Pt2CuAu (Fm-3m)

This crystal was derived from Pt2CuHg (Fm-3m; itself made from Pt2CuZn by substitution) by replacing Hg by Au.

We optimised the atoms and lattice with plane-wave PBEsol in VASP, keeping the symmetry. For comparison we relaxed it with the machine-learned potential PET-MAD-S 1.6.

Computing times, on virtual CPUs of a shared server
Method | k-points | One run
PBEsol (VASP) | 11×11×11 | 41 s on 1 CPU
PET-MAD-S 1.6 | n/a | under 1 s on 1 CPU
One run is the wall time to compute the 4-atom cell from scratch, at fixed geometry with those k-points, plus any analysis of its bands, orbitals and charges, which differs between methods.

A machine-learned potential finds that this structure, once disturbed, distorts and gains at least 90 meV per atom. The density of states is a broadened average over interpolated bands, and can be 20% or more from the value at the Fermi level itself. The Fermi velocity is from interpolated bands, which at times puts it 10 to 20% too low.

The crystal is cubic (Fm-3m). Its primitive cell in extended XYZ format, in Å:
4
Lattice="0 3.092 3.092 3.092 0 3.092 3.092 3.092 0" pbc="T T T"
Cu 0 0 0
Pt 4.638 4.638 4.638
Pt 1.546 1.546 1.546
Au 3.092 3.092 3.092

At 0 K, PET-MAD-S 1.6 finds it unstable against strain. In PBEsol it is unstable against its elements.

Method | Formation energy (eV/atom) | Volume per atom (Å³) | Density of states at E_F (states/eV per atom) | Mean Fermi velocity (10⁵ m/s)
PBEsol | 0.080 | 14.78 | 0.91 | 3.2
PET-MAD-S 1.6 | 0.076 | 15.23 | n/a | n/a

It has no band gap in PBEsol, and the states at the Fermi level are mainly Pt d.